Relaxed structures: Ga5Al3Se7S

The amount of P in Ga5Al3Se7S was varied, by putting it in place of one Se atom (site 3 of 7) in cells of 64 and 16 atoms. In each cell the atoms and the lattice relaxed.

Ga5Al3Se7S (P3m1), relaxed in rVV10:
{"group": "P3m1", "cell": {"a": 3.808, "c": 32.153}, "sites": [["Al", "1a", 0, 0, 0.9614], ["Al", "1b", "1/3", "2/3", 0.2913], ["Al", "1c", "2/3", "1/3", 0.7085], ["Ga", "1a", 0, 0, 0.0396], ["Ga", "1a", 0, 0, 0.4656], ["Ga", "1a", 0, 0, 0.5428], ["Ga", "1b", "1/3", "2/3", 0.2132], ["Ga", "1c", "2/3", "1/3", 0.7866], ["S", "1b", "1/3", "2/3", 0.5745], ["Se", "1a", 0, 0, 0.1759], ["Se", "1a", 0, 0, 0.3273], ["Se", "1a", 0, 0, 0.6727], ["Se", "1a", 0, 0, 0.8242], ["Se", "1b", "1/3", "2/3", 0.4286], ["Se", "1c", "2/3", "1/3", 0.0771], ["Se", "1c", "2/3", "1/3", 0.9256]]}

P substituting for Se (site 3 of 7) in Ga5Al3Se7S (P3m1), 3.57% P, spin-polarized, relaxed in r2SCAN+D3(BJ):
{"group": "P3m1", "cell": {"a": 7.469, "c": 31.983}, "sites": [["Al", "1a", 0, 0, 0.71], ["Al", "1b", "1/3", "2/3", 0.2887], ["Al", "1c", "2/3", "1/3", 0.9634], ["Al", "3d", 0.1676, 0.3351, 0.964], ["Al", "3d", 0.3332, 0.1666, 0.2892], ["Al", "3d", 0.5, 0.0001, 0.71], ["Ga", "1a", 0, 0, 0.7876], ["Ga", "1b", "1/3", "2/3", 0.2109], ["Ga", "1c", "2/3", "1/3", 0.0409], ["Ga", "1c", "2/3", "1/3", 0.4655], ["Ga", "1c", "2/3", "1/3", 0.5416], ["Ga", "3d", 0.1644, 0.3288, 0.042], ["Ga", "3d", 0.1667, 0.3333, 0.5416], ["Ga", "3d", 0.1667, 0.3333, 0.4655], ["Ga", "3d", 0.3332, 0.1666, 0.2116], ["Ga", "3d", 0.5, 0, 0.7876], ["P", "1a", 0, 0, 0.0704], ["S", "1b", "1/3", "2/3", 0.5727], ["S", "3d", 0.3333, 0.1667, 0.5727], ["Se", "1a", 0, 0, 0.9291], ["Se", "1b", "1/3", "2/3", 0.4292], ["Se", "1c", "2/3", "1/3", 0.1754], ["Se", "1c", "2/3", "1/3", 0.3248], ["Se", "1c", "2/3", "1/3", 0.6745], ["Se", "1c", "2/3", "1/3", 0.8243], ["Se", "3d", 0.0001, 0.5001, 0.0771], ["Se", "3d", 0.0001, 0.5001, 0.9281], ["Se", "3d", 0.1658, 0.3317, 0.1749], ["Se", "3d", 0.1666, 0.3333, 0.8243], ["Se", "3d", 0.1667, 0.3334, 0.6745], ["Se", "3d", 0.167, 0.3339, 0.3247], ["Se", "3d", 0.3333, 0.1667, 0.4292]]}

P substituting for Se (site 3 of 7) in Ga5Al3Se7S (P3m1), 3.57% P, spin-polarized, relaxed in rVV10:
{"group": "P3m1", "cell": {"a": 7.629, "c": 31.879}, "sites": [["Al", "1a", 0, 0, 0.7094], ["Al", "1b", "1/3", "2/3", 0.289], ["Al", "1c", "2/3", "1/3", 0.9627], ["Al", "3d", 0.167, 0.334, 0.9636], ["Al", "3d", 0.3332, 0.1666, 0.2895], ["Al", "3d", 0.5, 0.0001, 0.7094], ["Ga", "1a", 0, 0, 0.7882], ["Ga", "1b", "1/3", "2/3", 0.21], ["Ga", "1c", "2/3", "1/3", 0.0414], ["Ga", "1c", "2/3", "1/3", 0.4647], ["Ga", "1c", "2/3", "1/3", 0.5425], ["Ga", "3d", 0.1613, 0.3226, 0.0428], ["Ga", "3d", 0.1667, 0.3333, 0.5425], ["Ga", "3d", 0.1667, 0.3333, 0.4647], ["Ga", "3d", 0.3332, 0.1666, 0.2107], ["Ga", "3d", 0.5, 0, 0.7882], ["P", "1a", 0, 0, 0.0743], ["S", "1b", "1/3", "2/3", 0.5744], ["S", "3d", 0.3333, 0.1667, 0.5744], ["Se", "1a", 0, 0, 0.9276], ["Se", "1b", "1/3", "2/3", 0.4274], ["Se", "1c", "2/3", "1/3", 0.1735], ["Se", "1c", "2/3", "1/3", 0.3256], ["Se", "1c", "2/3", "1/3", 0.6734], ["Se", "1c", "2/3", "1/3", 0.826], ["Se", "3d", 0.0004, 0.5002, 0.9272], ["Se", "3d", 0.0007, 0.5003, 0.0781], ["Se", "3d", 0.1658, 0.3315, 0.173], ["Se", "3d", 0.1666, 0.3333, 0.826], ["Se", "3d", 0.1667, 0.3334, 0.6735], ["Se", "3d", 0.167, 0.3339, 0.3256], ["Se", "3d", 0.3333, 0.1666, 0.4274]]}

P substituting for Se (site 3 of 7) in Ga5Al3Se7S (P3m1), 14.3% P, spin-polarized, relaxed in r2SCAN+D3(BJ):
16
Lattice="3.7453 0 0 -1.8726 3.2435 0 0 0 31.4774" pbc="T T T"
Ga 0 0 1.547
P 1.873 1.081 2.232
Se 0 0 5.327
Ga 0 2.162 6.492
Al 0 2.162 8.974
Se 0 0 10.11
Se 0 2.162 13.449
Ga 0 0 14.604
Ga 0 0 17.038
S 0 2.162 18.031
Se 0 0 21.274
Al 1.873 1.081 22.403
Ga 1.873 1.081 24.885
Se 0 0 26.055
Se 1.873 1.081 29.369
Al 0 0 30.501

P substituting for Se (site 3 of 7) in Ga5Al3Se7S (P3m1), 14.3% P, spin-polarized, relaxed in rVV10:
16
Lattice="3.8194 0 0 -1.9097 3.3077 0 0 0 31.4985" pbc="T T T"
Ga 0 0 1.552
P 1.91 1.103 2.272
Se 0 0 5.307
Ga 0 2.205 6.505
Al 0 2.205 9.019
Se 0 0 10.171
Se 0 2.205 13.416
Ga 0 0 14.602
Ga 0 0 17.084
S 0 2.205 18.097
Se 0 0 21.243
Al 1.91 1.103 22.386
Ga 1.91 1.103 24.9
Se 0 0 26.102
Se 1.91 1.103 29.326
Al 0 0 30.479
